Crystal record: Cd6S2SeTe3 (P3m1)

The starting structure is that of Cd2STe (P3m1), with 1/3 of the S replaced by Se in one ordered arrangement.

Method
The geometry is from HSE06 (VASP, 450 eV cutoff) under symmetry constraints. Values from r2SCAN (VASP) and the machine-learned potential SevenNet-l3i5 follow a separate relaxation.

Computing times, on virtual CPUs of a shared Intel Xeon server
Method | k-points | One run
HSE06 (VASP) | 4×4×1 | 7.2 min on 6 CPUs
r2SCAN (VASP) | 7×7×1 | 6.1 min on 1 CPU
mTASK (VASP) | 7×7×1 | 4 min on 1 CPU
SCAN (VASP) | 7×7×1 | 21 min on 1 CPU
SOGGA11-X (VASP) | 4×4×1 | 3.7 min on 8 CPUs
SevenNet-l3i5 | n/a | under 1 s on 1 CPU
One run is the wall time to compute the 12-atom cell from scratch, at fixed geometry with those k-points, plus any analysis of its bands, orbitals and charges, which differs between methods. Semilocal runs correct the energies, forces and stresses of HSE06 (VASP) for a coarse k-mesh, and a single run's time leaves them out.

Spin-orbit coupling is left out of the properties listed below, though the crystal holds Te. The formation energy's elemental references include the S8 molecule. The HSE06 k-mesh is coarse, which can put its gap about 0.05 eV off.

Structure
data_Cd6S2SeTe3
_symmetry_space_group_name_H-M 'P3m1'
_symmetry_Int_Tables_number 156
_cell_length_a 4.429
_cell_length_b 4.429
_cell_length_c 21.783
_cell_angle_alpha 90
_cell_angle_beta 90
_cell_angle_gamma 120
loop_
_atom_site_label
_atom_site_fract_x
_atom_site_fract_y
_atom_site_fract_z
S1 0 0 0.3753
S2 0 0 0.7048
Se1 0 0 0.041
Cd1 0 0 0.1631
Cd2 0.3333 0.6667 0.0029
Cd3 0 0 0.4923
Cd4 0.3333 0.6667 0.3441
Cd5 0 0 0.8217
Cd6 0.3333 0.6667 0.6735
Te1 0.3333 0.6667 0.2136
Te2 0.3333 0.6667 0.5431
Te3 0.3333 0.6667 0.8726

Properties
Property | HSE06 | r2SCAN | SevenNet-l3i5
Band gap (eV) | 0.96 | 0.53 | n/a
Formation energy (eV/atom) | −0.624 | −0.629 | −0.517
Volume per atom (Å³) | 30.84 | 30.77 | 31.76
Bulk modulus (GPa) | n/a | n/a | 39

In HSE06 the gap is direct; the valence edge is mainly Te p. SOGGA11-X typically makes a semiconductor's gap 1.6 eV too wide. The hybrid SOGGA11-X in the program VASP disagrees on the band gap, giving 2.51 eV. mTASK in the program VASP disagrees on the band gap, giving 1.58 eV.

Stability
At 0 K, SevenNet-l3i5 finds no imaginary vibration in a supercell of 48 atoms.